Magnetic moments of Eu7Co4InGe12 (P4/m)

The starting structure is that of Dy7Co4InGe12 (P4/m), with Dy replaced by Eu.

VASP relaxed the atoms and the lattice in PBE+U, with PBE PAW potentials (Co, Ge_d, In_d, Eu), a 520 eV cutoff, Gaussian smearing of 0.1 eV, U = 6 eV on Eu f and 3×3×6 k-points along the computed cell's own vectors. The spins are collinear and spin–orbit coupling is left out, so no moment has an orbital part. An atom's moment is the part within a sphere round it, so the atoms' moments needn't add up to the cell's.

Computing times, on virtual CPUs of a shared server
Method | k-points | Work | Runs | Total CPU time
PBE+U (VASP) | 3×3×6 | 1 cell of 24 atoms, relaxed | 4 | 82 h
A total includes any relaxation, mostly from another method's geometry, and further runs for band edges, spin states, other properties or references, whose cells and meshes can differ.

The PBE+U formation energy is against the pure elements, each relaxed by the same method, and has no fitted corrections. In a test on known compounds, such values lay typically 0.05 eV per atom from measured enthalpies, and over 0.18 in one case of ten. It doesn't show whether the crystal is stable against other compounds.

Net spin moment of the 24-atom cell: PBE+U gives 49.27 μB
Formation energy: PBE+U gives −0.435 eV/atom
Volume: PBE+U gives 20.95 Å³ per atom

In PBE+U the state given has parallel spins, and no gap or one of under 0.1 eV. Its spins started with sizes of 2.5 μB on Co and 7 μB on Eu. The crystal was first relaxed from a start with the spin of Eu opposed to those of the 3d metals, and one other pattern of signs was then tried at that geometry. That ended with much the same moments as the first. An order that wasn't tried may lie lower. The relaxation kept the symmetry of the atoms and their starting spins. Any distortions of under 0.02 Å were then averaged out.

The crystal is tetragonal, P4/m (No. 83), with a = 10.637 Å, c = 4.445 Å. These and the sites are of the conventional cell, and the computed one has 24 atoms.

Element | Site | Position | Spin moment in PBE+U (μB)
Co | 4j | 0.1132, 0.2749, 0 | −0.06
Ge | 4j | 0.2829, 0.1126, 0 | 0.00
Ge | 4j | 0.2056, 0.4818, 0 | −0.02
Ge | 4k | 0.0645, 0.1962, 1/2 | 0.00
In | 1c | 1/2, 1/2, 0 | −0.01
Eu | 4k | 0.3301, 0.3233, 1/2 | 6.71
Eu | 2f | 0, 1/2, 1/2 | 6.69
Eu | 1a | 0, 0, 0 | 6.65